Relaxed structures: Ba2LaTaO6

The amount of Y in Ba2LaTaO6 was varied, by putting it in place of one Ba atom in cells of 70, 40 and 20 atoms. In each cell the atoms and the lattice relaxed.

Ba2LaTaO6 (R-3), relaxed in SCAN (VASP):
{"group": "R-3", "cell": {"a": 6.141, "c": 14.77}, "sites": [["Ba", "6c", 0, 0, 0.2525], ["La", "3a", 0, 0, 0], ["O", "18f", 0.0335, 0.4574, 0.2445], ["Ta", "3b", 0, 0, 0.5]]}

Y substituting for Ba in Ba2LaTaO6 (R-3), 7.14% Y, relaxed in r2SCAN (our DFT code):
{"group": "R3", "cell": {"a": 16.24, "c": 14.759}, "sites": [["Ba", "3a", 0, 0, 0.7552], ["Ba", "9b", 0.0462, 0.8127, 0.9165], ["Ba", "9b", 0.049, 0.8122, 0.4144], ["Ba", "9b", 0.1408, 0.4306, 0.2534], ["Ba", "9b", 0.1429, 0.4257, 0.7467], ["La", "3a", 0, 0, 0.008], ["La", "9b", 0.0439, 0.8035, 0.6667], ["La", "9b", 0.1429, 0.4278, 0.9981], ["O", "9b", 0, 0.8694, 0.0775], ["O", "9b", 0.0172, 0.4259, 0.0829], ["O", "9b", 0.0226, 0.3072, 0.9078], ["O", "9b", 0.0253, 0.4964, 0.7675], ["O", "9b", 0.0414, 0.9247, 0.5721], ["O", "9b", 0.0423, 0.682, 0.7605], ["O", "9b", 0.0649, 0.1579, 0.2448], ["O", "9b", 0.0694, 0.2339, 0.7545], ["O", "9b", 0.0986, 0.7558, 0.256], ["O", "9b", 0.1102, 0.0446, 0.4121], ["O", "9b", 0.1227, 0.0036, 0.911], ["O", "9b", 0.163, 0.7402, 0.9077], ["O", "9b", 0.1693, 0.8134, 0.5752], ["O", "9b", 0.1894, 0.1165, 0.7561], ["Ta", "3a", 0, 0, 0.5032], ["Ta", "9b", 0.0461, 0.8119, 0.1681], ["Ta", "9b", 0.1438, 0.43, 0.4985], ["Y", "3a", 0, 0, 0.2898]]}

Y substituting for Ba in Ba2LaTaO6 (R-3), 7.14% Y, relaxed in PBEsol (our DFT code):
{"group": "R3", "cell": {"a": 16.143, "c": 14.623}, "sites": [["Ba", "3a", 0, 0, 0.2441], ["Ba", "9b", 0.0436, 0.2365, 0.4127], ["Ba", "9b", 0.0505, 0.2412, 0.9208], ["Ba", "9b", 0.146, 0.7128, 0.7502], ["Ba", "9b", 0.1462, 0.716, 0.2528], ["La", "3a", 0, 0, 0.9914], ["La", "9b", 0.0485, 0.2386, 0.6687], ["La", "9b", 0.1365, 0.7104, 0.0001], ["O", "9b", 0.0015, 0.8693, 0.9237], ["O", "9b", 0.0018, 0.1214, 0.0886], ["O", "9b", 0.01, 0.5761, 0.0762], ["O", "9b", 0.0142, 0.7067, 0.9062], ["O", "9b", 0.0239, 0.5219, 0.7575], ["O", "9b", 0.0461, 0.1108, 0.5883], ["O", "9b", 0.0475, 0.3592, 0.7578], ["O", "9b", 0.0721, 0.8847, 0.2446], ["O", "9b", 0.0736, 0.8285, 0.7582], ["O", "9b", 0.0939, 0.351, 0.251], ["O", "9b", 0.118, 0.0743, 0.4275], ["O", "9b", 0.1571, 0.0643, 0.7553], ["O", "9b", 0.162, 0.3588, 0.5664], ["O", "9b", 0.168, 0.4308, 0.9125], ["Ta", "3a", 0, 0, 0.4963], ["Ta", "9b", 0.047, 0.2365, 0.1682], ["Ta", "9b", 0.1452, 0.7131, 0.4987], ["Y", "3a", 0, 0, 0.71]]}

Y substituting for Ba in Ba2LaTaO6 (R-3), 7.14% Y, relaxed in HSE06 (our DFT code):
{"group": "R3", "cell": {"a": 16.208, "c": 14.735}, "sites": [["Ba", "3a", 0, 0, 0.7554], ["Ba", "9b", 0.046, 0.8127, 0.9169], ["Ba", "9b", 0.0495, 0.8123, 0.4138], ["Ba", "9b", 0.1407, 0.43, 0.254], ["Ba", "9b", 0.1428, 0.4257, 0.7465], ["La", "3a", 0, 0, 0.0081], ["La", "9b", 0.044, 0.8038, 0.6666], ["La", "9b", 0.1432, 0.4277, 0.9982], ["O", "9b", 0.0172, 0.426, 0.0828], ["O", "9b", 0.0224, 0.3072, 0.908], ["O", "9b", 0.0256, 0.4965, 0.7673], ["O", "9b", 0.0422, 0.6819, 0.7601], ["O", "9b", 0.0422, 0.9253, 0.572], ["O", "9b", 0.0654, 0.1584, 0.2452], ["O", "9b", 0.0695, 0.2343, 0.7545], ["O", "9b", 0.0985, 0.7554, 0.2557], ["O", "9b", 0.1105, 0.0452, 0.4121], ["O", "9b", 0.1226, 0.0032, 0.9109], ["O", "9b", 0.1305, 0.1303, 0.0778], ["O", "9b", 0.1629, 0.7405, 0.9074], ["O", "9b", 0.1692, 0.813, 0.5752], ["O", "9b", 0.1892, 0.1163, 0.7561], ["Ta", "3a", 0, 0, 0.5032], ["Ta", "9b", 0.0459, 0.8117, 0.168], ["Ta", "9b", 0.1437, 0.4299, 0.4986], ["Y", "3a", 0, 0, 0.2909]]}

Y substituting for Ba in Ba2LaTaO6 (R-3), 12.5% Y, relaxed in r2SCAN (our DFT code):
{"group": "R3", "cell": {"a": 12.272, "c": 14.694}, "sites": [["Ba", "3a", 0, 0, 0.7497], ["Ba", "9b", 0.0032, 0.4981, 0.7483], ["Ba", "9b", 0.1661, 0.3405, 0.585], ["La", "3a", 0, 0, 0.0034], ["La", "9b", 0.001, 0.505, 0.9993], ["O", "9b", 0.013, 0.7213, 0.7653], ["O", "9b", 0.015, 0.2269, 0.7559], ["O", "9b", 0.038, 0.1423, 0.412], ["O", "9b", 0.0533, 0.382, 0.9045], ["O", "9b", 0.0697, 0.8765, 0.9157], ["O", "9b", 0.1503, 0.1104, 0.5745], ["O", "9b", 0.1599, 0.6889, 0.9133], ["O", "9b", 0.1924, 0.0659, 0.0771], ["Ta", "3a", 0, 0, 0.5028], ["Ta", "9b", 0.1662, 0.3392, 0.8337], ["Y", "3a", 0, 0, 0.2902]]}

Y substituting for Ba in Ba2LaTaO6 (R-3), 12.5% Y, relaxed in PBEsol (our DFT code):
{"group": "R3", "cell": {"a": 12.197, "c": 14.564}, "sites": [["Ba", "3a", 0, 0, 0.7485], ["Ba", "9b", 0.0031, 0.4976, 0.7478], ["Ba", "9b", 0.1662, 0.341, 0.5849], ["La", "3a", 0, 0, 0.0031], ["La", "9b", 0.0012, 0.5054, 0.9992], ["O", "9b", 0.0122, 0.7191, 0.7652], ["O", "9b", 0.0144, 0.225, 0.7556], ["O", "9b", 0.0367, 0.1426, 0.412], ["O", "9b", 0.052, 0.3812, 0.9049], ["O", "9b", 0.0681, 0.8754, 0.9163], ["O", "9b", 0.1504, 0.1126, 0.5756], ["O", "9b", 0.161, 0.6888, 0.9137], ["O", "9b", 0.1927, 0.0646, 0.076], ["Ta", "3a", 0, 0, 0.5032], ["Ta", "9b", 0.1664, 0.339, 0.8337], ["Y", "3a", 0, 0, 0.2904]]}

Y substituting for Ba in Ba2LaTaO6 (R-3), 12.5% Y, relaxed in HSE06 (our DFT code):
{"group": "R3", "cell": {"a": 12.253, "c": 14.656}, "sites": [["Ba", "3a", 0, 0, 0.7436], ["Ba", "9b", 0.0033, 0.498, 0.7486], ["Ba", "9b", 0.1658, 0.3401, 0.584], ["La", "3a", 0, 0, 0.0038], ["La", "9b", 0.0011, 0.505, 0.9989], ["O", "9b", 0.0129, 0.7204, 0.7654], ["O", "9b", 0.0157, 0.2266, 0.7559], ["O", "9b", 0.0384, 0.1447, 0.4137], ["O", "9b", 0.0536, 0.3817, 0.9043], ["O", "9b", 0.0694, 0.8756, 0.9159], ["O", "9b", 0.1506, 0.1108, 0.576], ["O", "9b", 0.1599, 0.6894, 0.9128], ["O", "9b", 0.1934, 0.0662, 0.0761], ["Ta", "3a", 0, 0, 0.5026], ["Ta", "9b", 0.1664, 0.3391, 0.8336], ["Y", "3a", 0, 0, 0.2949]]}

Y substituting for Ba in Ba2LaTaO6 (R-3), 25% Y, relaxed in r2SCAN (our DFT code):
20
Lattice="-6.122 0 0 -3.061 -5.3018 0 0 3.5345 9.6824" pbc="T T T"
La -6.122 0 0.16
Ba -6.122 -3.535 1.02
O -2.554 -3.267 1.257
O -4.613 -1.456 1.257
O -2.015 -0.578 1.257
Ta -3.061 -1.767 2.433
O -3.904 -3.244 3.603
O -7.483 -1.759 3.603
O -3.919 -0.299 3.603
Y -6.122 0 4.247
La -6.122 -3.535 4.649
O -5.793 -1.591 5.992
O -1.542 0.511 5.992
O -4.909 1.08 5.992
Ba -3.061 -1.767 6.1
Ta -6.122 0 7.282
O -7.378 -1.091 8.351
O -4.549 -0.543 8.351
O -6.438 1.633 8.351
Ba -3.061 1.767 8.484

Y substituting for Ba in Ba2LaTaO6 (R-3), 25% Y, relaxed in PBEsol (our DFT code):
20
Lattice="-6.0842 0 0 -3.0421 -5.2691 0 0 3.5127 9.6056" pbc="T T T"
La -6.084 0 0.155
Ba -6.084 -3.513 0.999
O -2.529 -3.251 1.239
O -4.593 -1.453 1.239
O -2.004 -0.565 1.239
Ta -3.042 -1.756 2.419
O -3.884 -3.23 3.582
O -7.43 -1.749 3.582
O -3.897 -0.291 3.582
Y -6.084 0 4.21
La -6.084 -3.513 4.611
O -5.738 -1.583 5.938
O -1.544 0.492 5.938
O -4.886 1.092 5.938
Ba -3.042 -1.756 6.051
Ta -6.084 0 7.223
O -7.326 -1.106 8.291
O -4.506 -0.522 8.291
O -6.421 1.628 8.291
Ba -3.042 1.756 8.434

Y substituting for Ba in Ba2LaTaO6 (R-3), 25% Y, relaxed in SCAN (VASP):
20
Lattice="-6.1058 0 0 -3.0529 -5.2878 0 0 3.5252 9.6644" pbc="T T T"
La -6.106 0 0.154
Ba -6.106 -3.525 1.028
O -2.552 -3.262 1.253
O -4.602 -1.447 1.253
O -2.005 -0.579 1.253
Ta -3.053 -1.763 2.423
O -3.899 -3.238 3.595
O -7.458 -1.758 3.595
O -3.907 -0.292 3.595
Y -6.106 0 4.243
La -6.106 -3.525 4.639
O -5.781 -1.593 5.984
O -1.542 0.515 5.984
O -4.889 1.078 5.984
Ba -3.053 -1.763 6.087
Ta -6.106 0 7.274
O -7.363 -1.086 8.338
O -4.537 -0.546 8.338
O -6.417 1.632 8.338
Ba -3.053 1.763 8.456
